Relaxed structures: WIrO4

Films of WIrO4 with (100) faces were cut to different thicknesses. Each has the bulk's composition, and bare surfaces. Indices refer to the conventional cell of the ordered crystal (Cmmm). On the tetragonal axes of the simpler crystal in which W and Ir aren't told apart, (100) is of the type {110}. The in-plane lattice was held at the bulk's, and all atoms relaxed.

The (100) surface of WIrO4 (Cmmm), 6.6 Å film, relaxed in PBE (VASP):
12
Lattice="3.0471 0 0 0 6.7594 0 0 0 19.0238" pbc="T T F"
O 1.524 3.38 6.332
O 0 1.297 7.634
Ir 0 3.38 7.567
O 0 5.462 7.634
W 1.524 0 8.062
O 1.524 3.38 9.16
O 1.524 0 9.864
W 1.524 3.38 10.962
O 0 2.083 11.39
O 0 4.677 11.39
Ir 0 0 11.457
O 1.524 0 12.692

The (100) surface of WIrO4 (Cmmm), 9.9 Å film, relaxed in PBE (VASP):
18
Lattice="3.0471 0 0 0 6.7594 0 0 0 22.3269" pbc="T T F"
O 1.524 3.38 6.478
O 0 1.308 7.643
O 0 5.451 7.643
Ir 0 3.38 7.704
W 1.524 0 7.971
O 1.524 3.38 9.229
O 1.524 0 9.79
Ir 0 0 11.163
O 0 2.037 11.163
W 1.524 3.38 11.163
O 0 4.722 11.163
O 1.524 0 12.537
O 1.524 3.38 13.098
W 1.524 0 14.356
Ir 0 3.38 14.623
O 0 1.308 14.684
O 0 5.451 14.684
O 1.524 3.38 15.849

The (100) surface of WIrO4 (Cmmm), 13.2 Å film, relaxed in PBE (VASP):
24
Lattice="3.0471 0 0 0 6.7594 0 0 0 25.63" pbc="T T F"
O 1.524 3.38 6.367
O 0 1.294 7.615
Ir 0 3.38 7.591
O 0 5.465 7.615
W 1.524 0 8.035
O 1.524 3.38 9.159
O 1.524 0 9.867
W 1.524 3.38 11.028
O 0 2.045 11.167
O 0 4.715 11.167
Ir 0 0 11.267
O 1.524 0 12.581
O 1.524 3.38 13.049
Ir 0 3.38 14.363
O 0 1.335 14.463
O 0 5.424 14.463
W 1.524 0 14.602
O 1.524 3.38 15.763
O 1.524 0 16.471
W 1.524 3.38 17.595
Ir 0 0 18.039
O 0 2.086 18.015
O 0 4.674 18.015
O 1.524 0 19.263
